Computed properties of WSi3C4 (P-43m)

This crystal was derived from SiC (F-43m) by replacing 25% of the Si by W in an ordered pattern.

Method
Structure relaxed by PBEsol in the program VASP. Relaxed separately: the machine-learned potential PET-OMat-S and revPBE (Quantum ESPRESSO).

Computing times, on virtual CPUs of a shared server
Method | k-points | One run
PBEsol (VASP) | 9×9×9 | not given
revPBE (Quantum ESPRESSO) | 9×9×9 | 1.8 min on 1 CPU
r2SCAN (GPAW) | 9×9×9 | not given
PET-OMat-S | n/a | under 1 s on 1 CPU
One run is the wall time to compute the 8-atom cell from scratch, at fixed geometry with those k-points, plus any analysis of its bands, orbitals and charges, which differs between methods.

The density of states is a broadened average over interpolated bands, and can be 20% or more from the value at the Fermi level itself. The formation energy's elemental references include diamond-cubic C.

Structure
{"space_group": "P-43m (No. 215)", "abc_angstrom": [4.476, 4.476, 4.476], "angles": [90, 90, 90], "sites": [["C", "4e", 0.2412, 0.2412, 0.7588], ["W", "1b", 0.5, 0.5, 0.5], ["Si", "3d", 0, 0, 0.5]]}

Properties
Property | PBEsol | PET-OMat-S | revPBE
Formation energy (eV/atom) | 0.254 | 0.197 | 0.243
Volume per atom (Å³) | 11.21 | 11.32 | 11.46
Bulk modulus (GPa) | 208 | 200 | n/a
Density of states within 0.4 eV of E_F (states/eV per atom) | 0.52 | n/a | 0.52
Shear modulus (GPa) | 101 | 99 | n/a
Debye temperature from elasticity (K) | 616 | 612 | n/a

It has no band gap in PBEsol, and the states at the Fermi level are mainly W d.

Stability
At 0 K, PBEsol finds no imaginary vibration at the zone centre. In PBEsol it is unstable against its elements.